Relaxed structures: Bi2Te3

Biaxial strain was applied to a sheet of Bi2Te3 in its plane. Positive strain is tensile. Only the atoms relaxed in the strained cells.

A sheet of Bi2Te3, -1% biaxial strain in its plane, relaxed in PBEsol (GPAW):
5
Lattice="4.2941 0 0 -2.147 3.7188 0 0 0 20.5139" pbc="T T F"
Te 2.147 1.24 6.464
Bi 0 2.479 8.207
Te 0 0 10.257
Bi 2.147 1.24 12.307
Te 0 2.479 14.05

A sheet of Bi2Te3, +1% biaxial strain in its plane, relaxed in PBEsol (GPAW):
5
Lattice="4.3808 0 0 -2.1904 3.7939 0 0 0 20.5139" pbc="T T F"
Te 2.19 1.265 6.544
Bi 0 2.529 8.245
Te 0 0 10.257
Bi 2.19 1.265 12.268
Te 0 2.529 13.969

A sheet of Bi2Te3, +2% biaxial strain in its plane, relaxed in PBEsol (GPAW):
5
Lattice="4.4242 0 0 -2.2121 3.8315 0 0 0 20.5139" pbc="T T F"
Te 2.212 1.277 6.585
Bi 0 2.554 8.265
Te 0 0 10.257
Bi 2.212 1.277 12.249
Te 0 2.554 13.929
